Trigonal In3B2PSb4 from first principles

This crystal was derived from In3Ga2AsSb4 (R3m; itself made from InSb by substitution) by replacing As by P, then replacing Ga by B.

Structure relaxed by PBE in the program VASP. Relaxed separately: the machine-learned potential MACE-MPA-0.

Computing times, on virtual CPUs of a shared server
Method | k-points | One run
PBE (VASP) | 9×9×9 | 2.8 min on 6 CPUs
MACE-MPA-0 | n/a | under 1 s on 1 CPU
One run is the wall time to compute the 10-atom cell from scratch, at fixed geometry with those k-points, plus any analysis of its bands, orbitals and charges, which differs between methods.

A machine-learned potential finds that this structure, once disturbed, distorts and gains at least 60 meV per atom. The density of states is a broadened average over interpolated bands, and can be 20% or more from the value at the Fermi level itself. The formation energy's elemental references include orthorhombic P.

data_In3B2PSb4
_symmetry_space_group_name_H-M 'R3m'
_symmetry_Int_Tables_number 160
_cell_length_a 4.175
_cell_length_b 4.175
_cell_length_c 53.294
_cell_angle_alpha 90
_cell_angle_beta 90
_cell_angle_gamma 120
loop_
_atom_site_label
_atom_site_fract_x
_atom_site_fract_y
_atom_site_fract_z
B1 0 0 0.5919
B2 0 0 0.804
P1 0 0 0.5552
In1 0 0 0.9918
In2 0 0 0.2041
In3 0 0 0.4029
Sb1 0 0 0.9386
Sb2 0 0 0.1501
Sb3 0 0 0.7611
Sb4 0 0 0.3503

Method | Formation energy (eV/atom) | Volume per atom (Å³) | Bulk modulus (GPa) | Density of states at E_F (states/eV per atom)
PBE | 0.270 | 26.82 | n/a | 0.14
MACE-MPA-0 | 0.247 | 26.63 | 47 | n/a

It has no band gap in PBE.

At 0 K, MACE-MPA-0 finds a vibration that is very soft or unstable. In PBE it is unstable against its elements.